Crystal record: MoPtSe4 (P-6m2)

MoPtSe4 was built from MoReSe4 (P-6m2; itself made from MoS2 by substitution) by replacing Re by Pt.

How was it computed?
GPAW relaxed the cell in PBE+D3(BJ), with GPAW's PBE PAW data sets, plane waves to 500 eV, Gaussian smearing of 0.1 eV, D3(BJ) dispersion. A copy was also relaxed with LDA (our DFT code).

Computing times, on virtual CPUs of a shared Intel Xeon (Granite Rapids) server
Method | k-points | One run
PBE+D3(BJ) (GPAW) | 13×13×3 | not given
LDA (our DFT code) | 13×13×3 | 31 s on 1 CPU
r2SCAN (our DFT code) | 13×13×3 | 58 s on 1 CPU
One run is the wall time to compute the 6-atom cell from scratch, at fixed geometry with those k-points, plus any analysis of its bands, orbitals and charges, which differs between methods.

The density of states is a broadened average over interpolated bands, and can be 20% or more from the value at the Fermi level itself.

Where are the atoms?
data_MoPtSe4
_symmetry_space_group_name_H-M 'P-6m2'
_symmetry_Int_Tables_number 187
_cell_length_a 3.352
_cell_length_b 3.352
_cell_length_c 12.337
_cell_angle_alpha 90
_cell_angle_beta 90
_cell_angle_gamma 120
loop_
_atom_site_label
_atom_site_fract_x
_atom_site_fract_y
_atom_site_fract_z
Se1 0.6667 0.3333 0.3657
Se2 0.3333 0.6667 0.1337
Mo1 0.6667 0.3333 0
Pt1 0.3333 0.6667 0.5

What does the calculation predict?
Property | PBE+D3(BJ) | LDA
Formation energy (eV/atom) | −0.258 | −0.303
Volume per atom (Å³) | 20.01 | 19.68
Density of states at E_F (states/eV per atom) | 0.52 | 0.51

It has no band gap in PBE+D3(BJ), and the states at the Fermi level are mainly Pt d and Se p.